Relaxed structures: SrTaF7

In SrTaF7, a fraction x of the Ta atoms was replaced by Nb. Every composition used one cell of 18 atoms with 2 of these sites, and the atoms and the lattice relaxed.

SrTaF7 (P21/m), relaxed in r2SCAN+D3(BJ)-ATM:
{"group": "P2_1/m", "cell": {"a": 4.855, "b": 7.2, "c": 6.697, "beta": 94.28}, "sites": [["F", "2e", 0.1631, 0.75, 0.9539], ["F", "2e", 0.354, 0.25, 0.946], ["F", "2e", 0.416, 0.25, 0.4944], ["F", "4f", 0.192, 0.5752, 0.6412], ["F", "4f", 0.3227, 0.0265, 0.2139], ["Sr", "2e", 0.0319, 0.75, 0.3172], ["Ta", "2e", 0.4638, 0.75, 0.7827]]}

Sr2TaNbF14 (Pm), relaxed in PBEsol:
{"group": "Pm", "cell": {"a": 4.887, "b": 7.212, "c": 6.708, "beta": 94.47}, "sites": [["F", "1a", 0.3424, 0, 0.9513], ["F", "1a", 0.417, 0, 0.4966], ["F", "1a", 0.8251, 0, 0.0434], ["F", "1b", 0.1762, 0.5, 0.9558], ["F", "1b", 0.5811, 0.5, 0.5033], ["F", "1b", 0.659, 0.5, 0.0483], ["F", "2c", 0.1909, 0.3264, 0.6408], ["F", "2c", 0.3245, 0.2248, 0.2181], ["F", "2c", 0.6742, 0.2756, 0.7812], ["F", "2c", 0.8083, 0.1736, 0.3594], ["Nb", "1b", 0.4671, 0.5, 0.7808], ["Sr", "1a", 0.9716, 0, 0.6817], ["Sr", "1b", 0.0312, 0.5, 0.32], ["Ta", "1a", 0.5334, 0, 0.2197]]}

Sr2TaNbF14 (Pm), relaxed in r2SCAN+D3(BJ)-ATM:
{"group": "Pm", "cell": {"a": 4.853, "b": 7.198, "c": 6.698, "beta": 94.31}, "sites": [["F", "1a", 0.3544, 0, 0.9457], ["F", "1a", 0.4167, 0, 0.4942], ["F", "1a", 0.8372, 0, 0.0457], ["F", "1b", 0.1633, 0.5, 0.9537], ["F", "1b", 0.582, 0.5, 0.5056], ["F", "1b", 0.6468, 0.5, 0.0545], ["F", "2c", 0.1908, 0.325, 0.6415], ["F", "2c", 0.3227, 0.2235, 0.2137], ["F", "2c", 0.6763, 0.2766, 0.7858], ["F", "2c", 0.8084, 0.1749, 0.3584], ["Nb", "1b", 0.464, 0.5, 0.7836], ["Sr", "1a", 0.9694, 0, 0.6822], ["Sr", "1b", 0.0333, 0.5, 0.319], ["Ta", "1a", 0.5365, 0, 0.217]]}

SrNbF7 (P21/m), relaxed in PBEsol:
{"group": "P2_1/m", "cell": {"a": 4.885, "b": 7.207, "c": 6.706, "beta": 94.51}, "sites": [["F", "2e", 0.1757, 0.75, 0.9564], ["F", "2e", 0.3415, 0.25, 0.9513], ["F", "2e", 0.4198, 0.25, 0.4965], ["F", "4f", 0.1903, 0.5762, 0.6411], ["F", "4f", 0.326, 0.0256, 0.2185], ["Nb", "2e", 0.4667, 0.75, 0.7812], ["Sr", "2e", 0.0297, 0.75, 0.3205]]}

SrNbF7 (P21/m), relaxed in r2SCAN+D3(BJ)-ATM:
{"group": "P2_1/m", "cell": {"a": 4.852, "b": 7.197, "c": 6.697, "beta": 94.32}, "sites": [["F", "2e", 0.163, 0.75, 0.9543], ["F", "2e", 0.3536, 0.25, 0.9452], ["F", "2e", 0.4187, 0.25, 0.4943], ["F", "4f", 0.1904, 0.5749, 0.6419], ["F", "4f", 0.3237, 0.0267, 0.214], ["Nb", "2e", 0.4636, 0.75, 0.7839], ["Sr", "2e", 0.0321, 0.75, 0.3195]]}
